ZrSn4S2Se8 (Cm)

The starting structure is that of SnSe2 (P-3m1), with 1/5 of the Sn replaced by Zr and 1/5 of the Se replaced by S in one ordered arrangement.

Method
r2SCAN+D3(BJ): meta-GGA DFT (our DFT code), gave the structure
HSE06+D3(BJ): hybrid DFT (our DFT code), at the r2SCAN+D3(BJ) geometry
rVV10: plane-wave DFT (our DFT code), relaxed for itself

Computing times, on virtual CPUs of a shared Intel Xeon server
Method | k-points | One run
r2SCAN+D3(BJ) (our DFT code) | 7×7×2 | 4 min on 4 CPUs
r2SCAN+D3(BJ) (GPAW) | 7×7×2 | not given
rVV10 (our DFT code) | 7×7×2 | 3.2 min on 2 CPUs
r2SCAN-L (VASP) | 7×7×2 | not given
r2SCAN+D3(BJ)+SOC (our DFT code) | 7×7×2 | 6.9 min on 6 CPUs
HSE06+D3(BJ) (our DFT code) | 4×4×1 | 3.8 min on 2 CPUs
One run is the wall time to compute the 15-atom cell from scratch, at fixed geometry with those k-points, plus any analysis of its bands, orbitals and charges, which differs between methods. Semilocal runs correct the energies, forces and stresses of HSE06+D3(BJ) (our DFT code) for a coarse k-mesh, and a single run's time leaves them out.

The formation energy's elemental references include the S8 molecule. The HSE06+D3(BJ) k-mesh is coarse, which can put its gap about 0.05 eV off.

Structure
The crystal is monoclinic (Cm). Its primitive cell in extended XYZ format, in Å:
15
Lattice="0 -3.7822 0 -7.0507 1.8911 0.1013 0.5043 0 -14.4922" pbc="T T T"
S -4.746 0 -7.333
S -0.263 0 -9.958
Se -1.974 0 -13.252
Se -5.713 0 -12.691
Se -0.915 -1.891 -1.724
Se -4.655 -1.891 -1.12
Se -6.383 -1.891 -4.537
Se -3.063 0 -4.036
Se -1.54 -1.891 -7.005
Se -3.478 -1.891 -10.3
Zr -5.5 0 -2.826
Sn -0.073 0 -0.008
Sn -3.949 -1.891 -5.748
Sn -2.501 0 -8.649
Sn -1.073 -1.891 -11.549

Properties
Property | Method and value
Band gap (eV) | r2SCAN+D3(BJ) gives 0.46, HSE06+D3(BJ) gives 0.83, rVV10 gives 0.00
Formation energy (eV/atom) | r2SCAN+D3(BJ) gives −0.670, rVV10 gives −0.513
Volume per atom (Å³) | r2SCAN+D3(BJ) gives 25.75, rVV10 gives 26.36
Harmonic-mean electron mass (m_e) | r2SCAN+D3(BJ) gives 0.622, HSE06+D3(BJ) gives 0.579

In r2SCAN+D3(BJ) the valence edge is mainly Se p; the conduction edge is mainly Sn s, Se p and Zr d.

Stability
At 0 K, the machine-learned potential SevenNet-0+D3(BJ) finds no imaginary vibration in a supercell of 60 atoms.